Relaxed structures: La2AuIn8

In La2AuIn8, one La atom in 8 was replaced by Sr, Ba or Gd. All runs used one cell of 44 atoms, in which the atoms and the lattice relaxed.

La2AuIn8 (P4/mmm), relaxed in PBEsol:
{"group": "P4/mmm", "cell": {"a": 4.771, "c": 12.216}, "sites": [["Au", "1a", 0, 0, 0], ["In", "2e", 0, 0.5, 0.5], ["In", "2h", 0.5, 0.5, 0.3085], ["In", "4i", 0, 0.5, 0.127], ["La", "2g", 0, 0, 0.3086]]}

La2AuIn8 (P4/mmm), relaxed in HSE06:
{"group": "P4/mmm", "cell": {"a": 4.828, "c": 12.346}, "sites": [["Au", "1a", 0, 0, 0], ["In", "2e", 0, 0.5, 0.5], ["In", "2h", 0.5, 0.5, 0.3069], ["In", "4i", 0, 0.5, 0.1259], ["La", "2g", 0, 0, 0.3084]]}

La2AuIn8 (P4/mmm), relaxed in HISS:
{"group": "P4/mmm", "cell": {"a": 4.816, "c": 12.312}, "sites": [["Au", "1a", 0, 0, 0], ["In", "2e", 0, 0.5, 0.5], ["In", "2h", 0.5, 0.5, 0.3055], ["In", "4i", 0, 0.5, 0.1255], ["La", "2g", 0, 0, 0.3084]]}

Sr substituting for La in La2AuIn8 (P4/mmm), 1 in 8, relaxed in PBEsol:
{"group": "I4mm", "cell": {"a": 9.542, "c": 24.487}, "sites": [["Au", "2a", 0, 0, 0.0004], ["Au", "2a", 0, 0, 0.4999], ["Au", "4b", 0, 0.5, 0.4996], ["In", "8c", 0.2498, 0.2498, 0.6538], ["In", "8c", 0.2498, 0.2498, 0.8458], ["In", "8d", 0, 0.2493, 0.9366], ["In", "8d", 0, 0.2499, 0.4366], ["In", "8d", 0, 0.25, 0.0636], ["In", "8d", 0, 0.2501, 0.5633], ["In", "8d", 0, 0.2507, 0.7498], ["In", "8d", 0, 0.2513, 0.2505], ["La", "2a", 0, 0, 0.3459], ["La", "2a", 0, 0, 0.6541], ["La", "2a", 0, 0, 0.8455], ["La", "4b", 0, 0.5, 0.1539], ["La", "4b", 0, 0.5, 0.3462], ["Sr", "2a", 0, 0, 0.1552]]}

Sr substituting for La in La2AuIn8 (P4/mmm), 1 in 8, relaxed in r2SCAN:
{"group": "I4mm", "cell": {"a": 9.645, "c": 24.802}, "sites": [["Au", "2a", 0, 0, 0.0005], ["Au", "2a", 0, 0, 0.4997], ["Au", "4b", 0, 0.5, 0.4997], ["In", "8c", 0.2499, 0.2499, 0.8468], ["In", "8c", 0.2499, 0.2499, 0.6525], ["In", "8d", 0, 0.2492, 0.9373], ["In", "8d", 0, 0.2499, 0.063], ["In", "8d", 0, 0.2499, 0.5627], ["In", "8d", 0, 0.2501, 0.4372], ["In", "8d", 0, 0.2507, 0.7498], ["In", "8d", 0, 0.2513, 0.2505], ["La", "2a", 0, 0, 0.346], ["La", "2a", 0, 0, 0.6541], ["La", "2a", 0, 0, 0.8456], ["La", "4b", 0, 0.5, 0.1539], ["La", "4b", 0, 0.5, 0.3463], ["Sr", "2a", 0, 0, 0.1553]]}

Sr substituting for La in La2AuIn8 (P4/mmm), 1 in 8, relaxed in HSE06:
{"group": "I4mm", "cell": {"a": 9.655, "c": 24.766}, "sites": [["Au", "2a", 0, 0, 0.0003], ["Au", "2a", 0, 0, 0.4996], ["Au", "4b", 0, 0.5, 0.4997], ["In", "8c", 0.2499, 0.2499, 0.653], ["In", "8c", 0.2499, 0.2499, 0.8465], ["In", "8d", 0, 0.2494, 0.9372], ["In", "8d", 0, 0.2498, 0.0632], ["In", "8d", 0, 0.2499, 0.5628], ["In", "8d", 0, 0.2501, 0.4371], ["In", "8d", 0, 0.2507, 0.7497], ["In", "8d", 0, 0.2512, 0.2505], ["La", "2a", 0, 0, 0.3461], ["La", "2a", 0, 0, 0.654], ["La", "2a", 0, 0, 0.8456], ["La", "4b", 0, 0.5, 0.1539], ["La", "4b", 0, 0.5, 0.3462], ["Sr", "2a", 0, 0, 0.1553]]}

Sr substituting for La in La2AuIn8 (P4/mmm), 1 in 8, relaxed in HISS:
{"group": "I4mm", "cell": {"a": 9.626, "c": 24.696}, "sites": [["Au", "2a", 0, 0, 0.0001], ["Au", "2a", 0, 0, 0.4995], ["Au", "4b", 0, 0.5, 0.5], ["In", "8c", 0.2499, 0.2499, 0.1523], ["In", "8c", 0.25, 0.25, 0.847], ["In", "8d", 0, 0.2493, 0.0631], ["In", "8d", 0, 0.2496, 0.9374], ["In", "8d", 0, 0.2498, 0.5626], ["In", "8d", 0, 0.2503, 0.4373], ["In", "8d", 0, 0.2507, 0.7497], ["In", "8d", 0, 0.2509, 0.2504], ["La", "2a", 0, 0, 0.3461], ["La", "2a", 0, 0, 0.654], ["La", "2a", 0, 0, 0.8456], ["La", "4b", 0, 0.5, 0.1539], ["La", "4b", 0, 0.5, 0.3462], ["Sr", "2a", 0, 0, 0.1552]]}

Ba substituting for La in La2AuIn8 (P4/mmm), 1 in 8, relaxed in PBEsol:
{"group": "I4mm", "cell": {"a": 9.566, "c": 24.546}, "sites": [["Au", "2a", 0, 0, 0.0002], ["Au", "2a", 0, 0, 0.5001], ["Au", "4b", 0, 0.5, 0.4988], ["Ba", "2a", 0, 0, 0.1552], ["In", "8c", 0.2474, 0.2474, 0.6536], ["In", "8c", 0.2497, 0.2497, 0.846], ["In", "8d", 0, 0.2488, 0.9364], ["In", "8d", 0, 0.2493, 0.4366], ["In", "8d", 0, 0.2501, 0.5631], ["In", "8d", 0, 0.2508, 0.7501], ["In", "8d", 0, 0.2521, 0.0625], ["In", "8d", 0, 0.2541, 0.2517], ["La", "2a", 0, 0, 0.346], ["La", "2a", 0, 0, 0.6542], ["La", "2a", 0, 0, 0.8456], ["La", "4b", 0, 0.5, 0.1539], ["La", "4b", 0, 0.5, 0.3469]]}

Ba substituting for La in La2AuIn8 (P4/mmm), 1 in 8, relaxed in r2SCAN:
{"group": "I4mm", "cell": {"a": 9.673, "c": 24.866}, "sites": [["Au", "2a", 0, 0, 0.0005], ["Au", "2a", 0, 0, 0.4998], ["Au", "4b", 0, 0.5, 0.4988], ["Ba", "2a", 0, 0, 0.1553], ["In", "8c", 0.2471, 0.2471, 0.6519], ["In", "8c", 0.2498, 0.2498, 0.8471], ["In", "8d", 0, 0.2486, 0.9371], ["In", "8d", 0, 0.2494, 0.4372], ["In", "8d", 0, 0.2497, 0.5624], ["In", "8d", 0, 0.251, 0.7501], ["In", "8d", 0, 0.2524, 0.0619], ["In", "8d", 0, 0.2546, 0.2519], ["La", "2a", 0, 0, 0.346], ["La", "2a", 0, 0, 0.6543], ["La", "2a", 0, 0, 0.8458], ["La", "4b", 0, 0.5, 0.1539], ["La", "4b", 0, 0.5, 0.3472]]}

Ba substituting for La in La2AuIn8 (P4/mmm), 1 in 8, relaxed in HSE06:
{"group": "I4mm", "cell": {"a": 9.68, "c": 24.821}, "sites": [["Au", "2a", 0, 0, 0.0001], ["Au", "2a", 0, 0, 0.4997], ["Au", "4b", 0, 0.5, 0.499], ["Ba", "2a", 0, 0, 0.1552], ["In", "8c", 0.2475, 0.2475, 0.6526], ["In", "8c", 0.2498, 0.2498, 0.8467], ["In", "8d", 0, 0.249, 0.9369], ["In", "8d", 0, 0.2496, 0.5626], ["In", "8d", 0, 0.2497, 0.4371], ["In", "8d", 0, 0.2508, 0.75], ["In", "8d", 0, 0.2519, 0.0621], ["In", "8d", 0, 0.2539, 0.2517], ["La", "2a", 0, 0, 0.3461], ["La", "2a", 0, 0, 0.6542], ["La", "2a", 0, 0, 0.8459], ["La", "4b", 0, 0.5, 0.1539], ["La", "4b", 0, 0.5, 0.347]]}

Ba substituting for La in La2AuIn8 (P4/mmm), 1 in 8, relaxed in HISS:
{"group": "I4mm", "cell": {"a": 9.652, "c": 24.753}, "sites": [["Au", "2a", 0, 0, 0.4996], ["Au", "2a", 0, 0, 0.9999], ["Au", "4b", 0, 0.5, 0.4992], ["Ba", "2a", 0, 0, 0.1553], ["In", "8c", 0.2477, 0.2477, 0.6518], ["In", "8c", 0.2499, 0.2499, 0.8473], ["In", "8d", 0, 0.2492, 0.9372], ["In", "8d", 0, 0.2495, 0.5624], ["In", "8d", 0, 0.2498, 0.4373], ["In", "8d", 0, 0.2508, 0.75], ["In", "8d", 0, 0.2515, 0.062], ["In", "8d", 0, 0.2537, 0.2517], ["La", "2a", 0, 0, 0.3462], ["La", "2a", 0, 0, 0.6542], ["La", "2a", 0, 0, 0.8459], ["La", "4b", 0, 0.5, 0.1539], ["La", "4b", 0, 0.5, 0.347]]}

Gd substituting for La in La2AuIn8 (P4/mmm), 1 in 8, spin-polarized, relaxed in PBEsol:
{"group": "I4mm", "cell": {"a": 9.521, "c": 24.381}, "sites": [["Au", "2a", 0, 0, 0.4999], ["Au", "2a", 0, 0, 0.9994], ["Au", "4b", 0, 0.5, 0.001], ["Gd", "2a", 0, 0, 0.1544], ["In", "8c", 0.2478, 0.2478, 0.1544], ["In", "8c", 0.25, 0.25, 0.8455], ["In", "8d", 0, 0.247, 0.2488], ["In", "8d", 0, 0.2472, 0.0645], ["In", "8d", 0, 0.2499, 0.7497], ["In", "8d", 0, 0.2501, 0.5638], ["In", "8d", 0, 0.2507, 0.4366], ["In", "8d", 0, 0.2507, 0.9367], ["La", "2a", 0, 0, 0.3459], ["La", "2a", 0, 0, 0.6542], ["La", "2a", 0, 0, 0.8455], ["La", "4b", 0, 0.5, 0.1543], ["La", "4b", 0, 0.5, 0.345]]}

Gd substituting for La in La2AuIn8 (P4/mmm), 1 in 8, spin-polarized, relaxed in r2SCAN:
{"group": "I4mm", "cell": {"a": 9.624, "c": 24.678}, "sites": [["Au", "2a", 0, 0, 0.5], ["Au", "2a", 0, 0, 0.9994], ["Au", "4b", 0, 0.5, 0.0009], ["Gd", "2a", 0, 0, 0.1544], ["In", "8c", 0.2475, 0.2475, 0.1535], ["In", "8c", 0.2498, 0.2498, 0.8467], ["In", "8d", 0, 0.2468, 0.2487], ["In", "8d", 0, 0.247, 0.0639], ["In", "8d", 0, 0.2499, 0.7497], ["In", "8d", 0, 0.2503, 0.5631], ["In", "8d", 0, 0.2507, 0.4372], ["In", "8d", 0, 0.2507, 0.9373], ["La", "2a", 0, 0, 0.346], ["La", "2a", 0, 0, 0.6541], ["La", "2a", 0, 0, 0.8454], ["La", "4b", 0, 0.5, 0.1542], ["La", "4b", 0, 0.5, 0.345]]}

Gd substituting for La in La2AuIn8 (P4/mmm), 1 in 8, spin-polarized, relaxed in HSE06:
{"group": "I4mm", "cell": {"a": 9.637, "c": 24.645}, "sites": [["Au", "2a", 0, 0, 0.5001], ["Au", "2a", 0, 0, 0.9996], ["Au", "4b", 0, 0.5, 0.0006], ["Gd", "2a", 0, 0, 0.1543], ["In", "8c", 0.2479, 0.2479, 0.1537], ["In", "8c", 0.2498, 0.2498, 0.8464], ["In", "8d", 0, 0.2472, 0.2488], ["In", "8d", 0, 0.2474, 0.064], ["In", "8d", 0, 0.25, 0.7497], ["In", "8d", 0, 0.2503, 0.9372], ["In", "8d", 0, 0.2504, 0.4371], ["In", "8d", 0, 0.2505, 0.5632], ["La", "2a", 0, 0, 0.346], ["La", "2a", 0, 0, 0.654], ["La", "2a", 0, 0, 0.8454], ["La", "4b", 0, 0.5, 0.1542], ["La", "4b", 0, 0.5, 0.3452]]}

Gd substituting for La in La2AuIn8 (P4/mmm), 1 in 8, spin-polarized, relaxed in HISS:
{"group": "I4mm", "cell": {"a": 9.61, "c": 24.582}, "sites": [["Au", "2a", 0, 0, 0.5001], ["Au", "2a", 0, 0, 0.9996], ["Au", "4b", 0, 0.5, 0.0007], ["Gd", "2a", 0, 0, 0.1542], ["In", "8c", 0.2476, 0.2476, 0.1531], ["In", "8c", 0.2498, 0.2498, 0.8471], ["In", "8d", 0, 0.2469, 0.2487], ["In", "8d", 0, 0.2472, 0.0638], ["In", "8d", 0, 0.25, 0.7497], ["In", "8d", 0, 0.2504, 0.563], ["In", "8d", 0, 0.2504, 0.9374], ["In", "8d", 0, 0.2506, 0.4373], ["La", "2a", 0, 0, 0.3461], ["La", "2a", 0, 0, 0.654], ["La", "2a", 0, 0, 0.8454], ["La", "4b", 0, 0.5, 0.1542], ["La", "4b", 0, 0.5, 0.3451]]}
